Relaxed structures: SrGa2O4

In SrGa2O4, a fraction x of the Sr atoms was replaced by Ba. Every composition used one cell of 14 atoms with 2 of these sites, and the atoms and the lattice relaxed.

SrGa2O4 (Fd-3m), relaxed in r2SCAN+D4:
{"group": "Fd-3m", "origin": 2, "cell": {"a": 8.869}, "sites": [["Ga", "16d", 0, 0, 0.5], ["O", "32e", 0.0221, 0.0221, 0.7279], ["Sr", "8a", 0.125, 0.125, 0.125]]}

BaSrGa4O8 (F-43m), unstable to distortion according to a learned potential, relaxed in PBEsol:
{"group": "F-43m", "cell": {"a": 8.99}, "sites": [["Ba", "4c", 0.25, 0.25, 0.25], ["Ga", "16e", 0.1249, 0.1249, 0.8751], ["O", "16e", 0.1, 0.1, 0.1], ["O", "16e", 0.1469, 0.1469, 0.6469], ["Sr", "4b", 0, 0, 0.5]]}

BaSrGa4O8 (F-43m), unstable to distortion according to a learned potential, relaxed in r2SCAN+D4:
{"group": "F-43m", "cell": {"a": 8.97}, "sites": [["Ba", "4c", 0.25, 0.25, 0.25], ["Ga", "16e", 0.1248, 0.1248, 0.8752], ["O", "16e", 0.0996, 0.0996, 0.0996], ["O", "16e", 0.1473, 0.1473, 0.6473], ["Sr", "4b", 0, 0, 0.5]]}

BaGa2O4 (Fd-3m), unstable to distortion according to a learned potential, relaxed in r2SCAN:
{"group": "Fd-3m", "origin": 2, "cell": {"a": 9.092}, "sites": [["Ba", "8a", 0.125, 0.125, 0.125], ["Ga", "16d", 0, 0, 0.5], ["O", "32e", 0.0255, 0.0255, 0.7245]]}

BaGa2O4 (Fd-3m), unstable to distortion according to a learned potential, relaxed in r2SCAN+D4:
{"group": "Fd-3m", "origin": 2, "cell": {"a": 9.068}, "sites": [["Ba", "8a", 0.125, 0.125, 0.125], ["Ga", "16d", 0, 0, 0.5], ["O", "32e", 0.0254, 0.0254, 0.7246]]}
